Relaxed structures: In5GaSb6

Films of In5GaSb6 with (100) faces were cut to different thicknesses. Each has the bulk's composition, and bare surfaces. Indices refer to the conventional cell of the ordered crystal (C2). On the cubic axes of the simpler crystal in which Ga and In aren't told apart, (100) is of the type {110}. The in-plane lattice was held at the bulk's, and all atoms relaxed.

In5GaSb6 (C2), relaxed in PBEsol:
{"group": "C2", "cell": {"a": 14.429, "b": 6.439, "c": 9.138, "beta": 108.46}, "sites": [["Ga", "2a", 0, 0.3323, 0], ["In", "2b", 0, 0.3335, 0.5], ["In", "4c", 0.1649, 0.8339, 0.3281], ["In", "4c", 0.1663, 0.8327, 0.8374], ["Sb", "4c", 0.0012, 0.0948, 0.7606], ["Sb", "4c", 0.1599, 0.5688, 0.0794], ["Sb", "4c", 0.1667, 0.587, 0.5837]]}

In5GaSb6 (C2), relaxed in r2SCAN+D4:
{"group": "C2", "cell": {"a": 14.438, "b": 6.454, "c": 9.143, "beta": 108.44}, "sites": [["Ga", "2a", 0, 0.3323, 0], ["In", "2b", 0, 0.3337, 0.5], ["In", "4c", 0.1648, 0.8339, 0.328], ["In", "4c", 0.1663, 0.8328, 0.8374], ["Sb", "4c", 0.0012, 0.0949, 0.7608], ["Sb", "4c", 0.1597, 0.5685, 0.0793], ["Sb", "4c", 0.1667, 0.587, 0.5837]]}

The (100) surface of In5GaSb6 (C2), 6.8 Å film, relaxed in r2SCAN:
12
Lattice="9.1808 0 0 0 6.4777 0 0 0 17.5619" pbc="T T F"
Sb 6.885 0.539 6.184
Sb 2.295 0.362 6.341
In 0.025 1.926 6.947
In 4.565 1.926 6.947
Sb 0.087 4.096 8.781
Sb 4.503 4.096 8.781
Ga 2.296 5.7 8.781
In 6.886 5.751 8.781
In 0.025 1.926 10.615
In 4.565 1.926 10.615
Sb 2.295 0.362 11.221
Sb 6.885 0.539 11.378

The (100) surface of In5GaSb6 (C2), 6.8 Å film, relaxed in PBEsol:
12
Lattice="9.1399 -0.0002 0 -0.0001 6.4391 0 0 0 17.5619" pbc="T T F"
Sb 6.854 0.528 6.185
Sb 2.284 0.351 6.347
In 0.021 1.904 6.98
In 4.548 1.904 6.98
Sb 0.088 4.084 8.781
Sb 4.482 4.083 8.781
Ga 2.285 5.693 8.78
In 6.855 5.742 8.781
In 0.021 1.904 10.582
In 4.548 1.904 10.582
Sb 2.284 0.351 11.214
Sb 6.855 0.528 11.377

The (100) surface of In5GaSb6 (C2), 6.8 Å film, relaxed in r2SCAN+D4:
12
Lattice="9.1472 0 0 0 6.4481 0 0 0 17.5619" pbc="T T F"
Sb 6.86 0.531 6.18
Sb 2.287 0.354 6.339
In 0.025 1.92 6.945
In 4.548 1.92 6.945
Sb 0.086 4.078 8.781
Sb 4.486 4.079 8.781
Ga 2.286 5.679 8.781
In 6.86 5.731 8.781
In 0.025 1.92 10.617
In 4.548 1.92 10.617
Sb 2.287 0.354 11.223
Sb 6.86 0.531 11.382

The (100) surface of In5GaSb6 (C2), 13.7 Å film, relaxed in r2SCAN:
24
Lattice="9.1808 0 0 0 6.4777 0 0 0 24.4053" pbc="T T F"
Sb 6.884 0.523 6.128
Sb 2.298 0.285 6.327
In 0.035 1.797 7.045
In 4.556 1.801 7.056
In 6.89 5.546 8.579
Ga 2.293 5.523 8.692
Sb 0.09 3.975 8.817
Sb 4.502 3.986 8.824
Sb 2.298 0.555 10.925
Sb 6.883 0.637 10.967
In 0.024 2.264 11.111
In 4.567 2.259 11.102
In 2.318 5.498 13.303
In 6.861 5.503 13.294
Sb 0.001 3.876 13.438
Sb 4.587 3.794 13.48
Sb 2.383 0.747 15.581
Sb 6.794 0.736 15.588
Ga 4.592 2.284 15.713
In 9.176 2.307 15.826
In 2.328 5.04 17.349
In 6.849 5.035 17.36
Sb 4.586 3.523 18.078
Sb 0.001 3.762 18.277

The (100) surface of In5GaSb6 (C2), 13.7 Å film, relaxed in PBEsol:
24
Lattice="9.1399 -0.0002 0 -0.0001 6.4391 0 0 0 24.4053" pbc="T T F"
Sb 6.853 0.524 6.153
Sb 2.288 0.281 6.351
In 0.035 1.777 7.098
In 4.536 1.781 7.11
In 6.859 5.514 8.589
Ga 2.282 5.496 8.708
Sb 0.089 3.957 8.848
Sb 4.482 3.969 8.854
Sb 2.288 0.555 10.929
Sb 6.853 0.63 10.966
In 0.021 2.247 11.124
In 4.549 2.243 11.112
In 2.305 5.463 13.293
In 6.833 5.467 13.281
Sb 0.001 3.85 13.439
Sb 4.566 3.774 13.476
Sb 2.372 0.749 15.551
Sb 6.765 0.737 15.557
Ga 4.572 2.276 15.697
In 9.134 2.295 15.816
In 2.317 5.001 17.295
In 6.819 4.996 17.307
Sb 4.566 3.501 18.054
Sb 0.001 3.743 18.252

The (100) surface of In5GaSb6 (C2), 13.7 Å film, relaxed in r2SCAN+D4:
24
Lattice="9.1472 0 0 0 6.4481 0 0 0 24.4053" pbc="T T F"
Sb 6.859 0.518 6.131
Sb 2.29 0.276 6.333
In 0.036 1.79 7.057
In 4.539 1.794 7.067
In 6.865 5.522 8.582
Ga 2.284 5.5 8.699
Sb 0.09 3.957 8.832
Sb 4.485 3.968 8.838
Sb 2.29 0.554 10.926
Sb 6.858 0.635 10.965
In 0.023 2.254 11.12
In 4.551 2.25 11.109
In 2.309 5.474 13.296
In 6.836 5.478 13.285
Sb 0.001 3.859 13.44
Sb 4.57 3.778 13.479
Sb 2.374 0.744 15.567
Sb 6.77 0.733 15.573
Ga 4.576 2.276 15.706
In 9.142 2.298 15.823
In 2.32 5.018 17.338
In 6.824 5.014 17.348
Sb 4.57 3.5 18.072
Sb 0.001 3.742 18.274

The (100) surface of In5GaSb6 (C2), 20.5 Å film, relaxed in r2SCAN:
36
Lattice="9.1808 0 0 0 6.4777 0 0 0 31.2487" pbc="T T F"
Sb 6.882 0.482 6.121
Sb 2.305 0.247 6.319
In 0.038 1.761 7.012
In 4.559 1.772 7.037
In 6.891 5.52 8.583
Ga 2.295 5.495 8.691
Sb 0.092 3.945 8.771
Sb 4.504 3.957 8.802
Sb 2.3 0.516 10.932
Sb 6.885 0.597 10.981
In 0.025 2.228 11.052
In 4.569 2.217 11.062
Sb 0.003 3.876 13.349
In 2.336 5.469 13.329
In 6.844 5.472 13.327
Sb 4.586 3.754 13.439
Sb 2.39 0.673 15.62
Sb 6.79 0.673 15.628
In -0.001 2.217 15.624
Ga 4.59 2.212 15.624
Sb 4.594 3.754 17.809
Sb 9.176 3.876 17.899
In 2.335 5.472 17.921
In 6.844 5.469 17.92
In 4.61 2.218 20.186
In 9.155 2.229 20.197
Sb 6.879 0.516 20.317
Sb 2.295 0.597 20.268
Sb 4.676 3.958 22.446
Sb 9.087 3.946 22.477
Ga 6.884 5.496 22.558
In 2.288 5.521 22.665
In 4.62 1.773 24.211
In 9.141 1.762 24.236
Sb 6.874 0.248 24.929
Sb 2.297 0.483 25.128

The (100) surface of In5GaSb6 (C2), 20.5 Å film, relaxed in PBEsol:
36
Lattice="9.1399 -0.0002 0 -0.0001 6.4391 0 0 0 31.2487" pbc="T T F"
Sb 6.85 0.483 6.167
Sb 2.296 0.244 6.365
In 0.037 1.743 7.081
In 4.539 1.756 7.109
In 6.861 5.494 8.616
Ga 2.283 5.472 8.731
Sb 0.091 3.93 8.815
Sb 4.484 3.945 8.847
Sb 2.288 0.518 10.96
Sb 6.855 0.592 11.003
In 0.022 2.216 11.078
In 4.551 2.203 11.085
In 2.326 5.436 13.34
In 6.813 5.436 13.337
Sb 4.565 3.731 13.449
Sb 0.004 3.853 13.365
Sb 2.379 0.665 15.622
Sb 6.76 0.665 15.626
In -0.001 2.196 15.624
Ga 4.569 2.196 15.624
Sb 4.573 3.731 17.799
Sb 9.135 3.852 17.884
In 2.325 5.436 17.912
In 6.813 5.435 17.908
Sb 2.284 0.591 20.245
In 4.588 2.202 20.163
In 9.117 2.215 20.17
Sb 6.85 0.517 20.289
Sb 4.654 3.943 22.401
Sb 9.048 3.928 22.434
Ga 6.855 5.47 22.517
In 2.278 5.493 22.632
In 4.6 1.755 24.14
In 9.101 1.742 24.168
Sb 6.843 0.242 24.883
Sb 2.289 0.482 25.082

The (100) surface of In5GaSb6 (C2), 20.5 Å film, relaxed in r2SCAN+D4:
36
Lattice="9.1472 0 0 0 6.4481 0 0 0 31.2487" pbc="T T F"
Sb 6.856 0.476 6.137
Sb 2.297 0.238 6.338
In 0.039 1.754 7.034
In 4.542 1.766 7.06
In 6.866 5.498 8.601
Ga 2.286 5.473 8.712
Sb 0.092 3.927 8.796
Sb 4.488 3.941 8.827
Sb 2.291 0.515 10.947
Sb 6.86 0.594 10.994
In 0.024 2.22 11.071
In 4.553 2.208 11.079
In 2.328 5.447 13.336
In 6.818 5.448 13.333
Sb 4.569 3.737 13.447
Sb 0.004 3.86 13.359
Sb 2.382 0.671 15.621
Sb 6.764 0.671 15.627
In -0.001 2.205 15.624
Ga 4.573 2.204 15.624
Sb 4.577 3.737 17.802
Sb 9.142 3.86 17.889
In 2.328 5.447 17.915
In 6.818 5.446 17.912
In 4.593 2.208 20.17
In 9.122 2.22 20.178
Sb 6.855 0.514 20.302
Sb 2.286 0.594 20.254
Sb 4.658 3.94 22.422
Sb 9.054 3.927 22.453
Ga 6.86 5.472 22.536
In 2.279 5.498 22.648
In 4.604 1.765 24.189
In 9.107 1.754 24.214
Sb 6.849 0.237 24.91
Sb 2.29 0.476 25.111
